Relaxed structures: AlN

In AlN, a fraction x of the Al atoms was replaced by Ga. Every composition used one cell of 8 atoms with 4 of these sites, and the atoms and the lattice relaxed.

Al3GaN4 (Pm-3m), relaxed in r2SCAN (GPAW):
{"group": "Pm-3m", "cell": {"a": 4.103}, "sites": [["Al", "3c", 0, 0.5, 0.5], ["Ga", "1a", 0, 0, 0], ["N", "1b", 0.5, 0.5, 0.5], ["N", "3d", 0, 0, 0.5]]}
